Relaxed structures: CoCdAs

Films of CoCdAs with (100) faces were cut to different thicknesses. Each has the bulk's composition, and bare surfaces. Indices refer to the conventional cell of the ordered crystal (P4/nmm). The in-plane lattice was held at the bulk's, and all atoms relaxed.

The (100) surface of CoCdAs (P4/nmm), 4.0 Å film, spin-polarized, relaxed in PBEsol (Quantum ESPRESSO):
6
Lattice="4.0253 0 0 0 5.9635 0 0 0 15.0082" pbc="T T F"
As 0 1.125 6.196
Cd 0 3.842 6.549
Co 2.013 0.087 6.842
Co 0 5.876 8.166
Cd 2.013 2.121 8.459
As 2.013 4.838 8.812

The (100) surface of CoCdAs (P4/nmm), 6.0 Å film, spin-polarized, relaxed in PBEsol (Quantum ESPRESSO):
9
Lattice="4.0253 0 0 0 5.9635 0 0 0 17.0164" pbc="T T F"
As 0 1.093 6.309
Cd 0 4.054 6.282
Co 2.013 0.097 6.749
Co 0 0.05 8.508
Cd 2.013 2.027 8.508
As 2.013 4.667 8.508
Co 2.013 0.097 10.268
As 0 1.093 10.708
Cd 0 4.054 10.734

The (100) surface of CoCdAs (P4/nmm), 8.0 Å film, spin-polarized, relaxed in PBEsol (Quantum ESPRESSO):
12
Lattice="4.0253 0 0 0 5.9635 0 0 0 19.0246" pbc="T T F"
As 0 5.73 6.275
Cd 0 3.034 6.555
Co 2.013 4.785 7.022
Cd 2.013 1.419 7.659
Co 0 5.55 8.681
As 2.013 4.368 9.196
As 0 1.595 9.829
Co 2.013 0.413 10.343
Cd 0 4.544 11.365
Co 0 1.178 12.002
Cd 2.013 2.93 12.47
As 2.013 0.234 12.75

The (100) surface of CoCdAs (P4/nmm), 10.0 Å film, spin-polarized, relaxed in PBEsol (Quantum ESPRESSO):
15
Lattice="4.0253 0 0 0 5.9635 0 0 0 21.0327" pbc="T T F"
As 0 1.01 6.311
Cd 0 4.001 6.269
Co 2.013 5.954 6.769
Cd 2.013 2.018 8.348
Co 0 0.072 8.604
As 2.013 4.675 8.585
Co 2.013 0.115 10.516
As 0 1.427 10.516
Cd 0 4.084 10.516
Co 0 0.072 12.429
As 2.013 4.675 12.448
Cd 2.013 2.018 12.685
Co 2.013 5.954 14.264
As 0 1.01 14.721
Cd 0 4.001 14.764
